CaVI4 (P2/m)

This crystal was built from MgVI4 (P2/m) by replacing Mg by Ca.

r2SCAN+D3(BJ): meta-GGA DFT (VASP), gave the structure
HSE06+D3(BJ): hybrid DFT (VASP), at the r2SCAN+D3(BJ) geometry
rev-vdW-DF2: plane-wave DFT (VASP), relaxed for itself
PET-OMat-S+D3(BJ): machine-learned potential, relaxed for itself

Computing times, on virtual CPUs of a shared Intel Xeon server
Method | k-points | One run
r2SCAN+D3(BJ) (VASP) | 4×6×4 | not given
rev-vdW-DF2 (VASP) | 4×6×4 | not given
r2SCAN+rVV10 (VASP) | 4×6×4 | not given
HSE06+D3(BJ) (VASP) | 2×3×2 | not given
DSH (VASP) | 2×3×2 | not given
PET-OMat-S+D3(BJ) | n/a | under 1 s on 1 CPU
PBEsol+DMFT (w2dynamics) | 8×6×6 | 12 min on 8 CPUs
One run is the wall time to compute the 6-atom cell from scratch, at fixed geometry with those k-points, plus any analysis of its bands, orbitals and charges, which differs between methods. One run of DSH (VASP) leaves out the run for its permittivity. DMFT's k-points and times are for primitive cells, which can have fewer atoms, and one run covers its bands and all the iterations of its loop.

Spin-orbit coupling is left out of the properties listed below, though the crystal holds I. The formation energy's elemental references include the I2 molecule. The spins were started parallel, and another order may lie lower.

The crystal is monoclinic (P2/m). Its primitive cell in extended XYZ format, in Å:
6
Lattice="7.4316 0 0.0815 0 4.2475 0 -0.0359 0 6.8727" pbc="T T T"
Ca 0 0 0
V 3.716 2.124 0.041
I 2.609 0 5.272
I 4.787 0 1.682
I 1.391 2.124 1.77
I 6.005 2.124 5.184

Ca has 6 I at 3.09 Å; V has 6 I at 2.89 to 2.90 Å.

At 0 K, PET-OMat-S+D3(BJ) finds no imaginary vibration in a supercell of 24 atoms.

Property | r2SCAN+D3(BJ) | HSE06+D3(BJ) | rev-vdW-DF2 | PET-OMat-S+D3(BJ)
Band gap (eV) | 1.99 | 3.62 | 0.98 | n/a
Formation energy (eV/atom) | −1.565 | n/a | −1.327 | −1.314
Spin moment per atom (μB) | 0.50 | 0.50 | 0.50 | n/a
Volume per atom (Å³) | 36.16 | n/a | 35.35 | 34.56
Bulk modulus (GPa) | 16 | n/a | 17 | 17
Harmonic-mean hole mass (m_e) | 2.62 | n/a | n/a | n/a
Shear modulus (GPa) | 10 | n/a | 10 | 10

In r2SCAN+D3(BJ) the valence edge is mainly V d; the conduction edge is mainly V d. The hybrid DSH in the program VASP disagrees on the band gap, giving 5.23 eV. Dynamical mean-field theory (PBEsol+DMFT in w2dynamics; U = 5.8 eV and J = 0.64 eV on V d; a static U of 3 eV on I p) describes the paramagnet at 600 K. Such results depend on U and J, and a gap is typically 0.6 eV off. The paramagnet is an insulator, whose states are 86% V d just below the gap and 83% just above. It has a gap of about 2.3 eV and unscreened d moments of up to 3.0 μB.